Relaxed structures: TiNbNi2Zn2

Biaxial strain was applied to TiNbNi2Zn2 in the (0001) plane. Positive strain is tensile. The atoms and the rest of the lattice relaxed, so that the only stress is the imposed one.

TiNbNi2Zn2 (P-3m1), relaxed in PBEsol (Quantum ESPRESSO):
{"group": "P-3m1", "cell": {"a": 4.225, "c": 5.092}, "sites": [["Nb", "1b", 0, 0, 0.5], ["Ni", "2d", "1/3", "2/3", 0.254], ["Ti", "1a", 0, 0, 0], ["Zn", "2d", "1/3", "2/3", 0.7575]]}

TiNbNi2Zn2 (P-3m1), -1.5% biaxial strain in the (0001) plane, relaxed in r2SCAN (VASP):
{"group": "P-3m1", "cell": {"a": 4.19, "c": 5.183}, "sites": [["Nb", "1b", 0, 0, 0.5], ["Ni", "2d", "1/3", "2/3", 0.2541], ["Ti", "1a", 0, 0, 0], ["Zn", "2d", "1/3", "2/3", 0.7587]]}

TiNbNi2Zn2 (P-3m1), -1.5% biaxial strain in the (0001) plane, relaxed in PBEsol (Quantum ESPRESSO):
{"group": "P-3m1", "cell": {"a": 4.161, "c": 5.142}, "sites": [["Nb", "1b", 0, 0, 0.5], ["Ni", "2d", "1/3", "2/3", 0.2532], ["Ti", "1a", 0, 0, 0], ["Zn", "2d", "1/3", "2/3", 0.7582]]}

TiNbNi2Zn2 (P-3m1), -0.75% biaxial strain in the (0001) plane, relaxed in r2SCAN (VASP):
{"group": "P-3m1", "cell": {"a": 4.222, "c": 5.156}, "sites": [["Nb", "1b", 0, 0, 0.5], ["Ni", "2d", "1/3", "2/3", 0.2546], ["Ti", "1a", 0, 0, 0], ["Zn", "2d", "1/3", "2/3", 0.7587]]}

TiNbNi2Zn2 (P-3m1), -0.75% biaxial strain in the (0001) plane, relaxed in PBEsol (Quantum ESPRESSO):
{"group": "P-3m1", "cell": {"a": 4.193, "c": 5.116}, "sites": [["Nb", "1b", 0, 0, 0.5], ["Ni", "2d", "1/3", "2/3", 0.2536], ["Ti", "1a", 0, 0, 0], ["Zn", "2d", "1/3", "2/3", 0.7579]]}

TiNbNi2Zn2 (P-3m1), +0.75% biaxial strain in the (0001) plane, relaxed in r2SCAN (VASP):
{"group": "P-3m1", "cell": {"a": 4.286, "c": 5.109}, "sites": [["Nb", "1b", 0, 0, 0.5], ["Ni", "2d", "1/3", "2/3", 0.2557], ["Ti", "1a", 0, 0, 0], ["Zn", "2d", "1/3", "2/3", 0.7587]]}

TiNbNi2Zn2 (P-3m1), +0.75% biaxial strain in the (0001) plane, relaxed in PBEsol (Quantum ESPRESSO):
{"group": "P-3m1", "cell": {"a": 4.256, "c": 5.07}, "sites": [["Nb", "1b", 0, 0, 0.5], ["Ni", "2d", "1/3", "2/3", 0.2544], ["Ti", "1a", 0, 0, 0], ["Zn", "2d", "1/3", "2/3", 0.7573]]}

TiNbNi2Zn2 (P-3m1), +1.5% biaxial strain in the (0001) plane, relaxed in r2SCAN (VASP):
{"group": "P-3m1", "cell": {"a": 4.318, "c": 5.088}, "sites": [["Nb", "1b", 0, 0, 0.5], ["Ni", "2d", "1/3", "2/3", 0.2563], ["Ti", "1a", 0, 0, 0], ["Zn", "2d", "1/3", "2/3", 0.7588]]}

TiNbNi2Zn2 (P-3m1), +1.5% biaxial strain in the (0001) plane, relaxed in PBEsol (Quantum ESPRESSO):
{"group": "P-3m1", "cell": {"a": 4.288, "c": 5.05}, "sites": [["Nb", "1b", 0, 0, 0.5], ["Ni", "2d", "1/3", "2/3", 0.2548], ["Ti", "1a", 0, 0, 0], ["Zn", "2d", "1/3", "2/3", 0.7571]]}

TiNbNi2Zn2 (P-3m1), +1.5% biaxial strain in the (0001) plane, other dimensions held, relaxed in r2SCAN (VASP):
{"group": "P-3m1", "cell": {"a": 4.318, "c": 5.131}, "sites": [["Nb", "1b", 0, 0, 0.5], ["Ni", "2d", "1/3", "2/3", 0.256], ["Ti", "1a", 0, 0, 0], ["Zn", "2d", "1/3", "2/3", 0.7582]]}

TiNbNi2Zn2 (P-3m1), +1.5% biaxial strain in the (0001) plane, other dimensions held, relaxed in PBEsol (Quantum ESPRESSO):
{"group": "P-3m1", "cell": {"a": 4.288, "c": 5.092}, "sites": [["Nb", "1b", 0, 0, 0.5], ["Ni", "2d", "1/3", "2/3", 0.2549], ["Ti", "1a", 0, 0, 0], ["Zn", "2d", "1/3", "2/3", 0.7572]]}
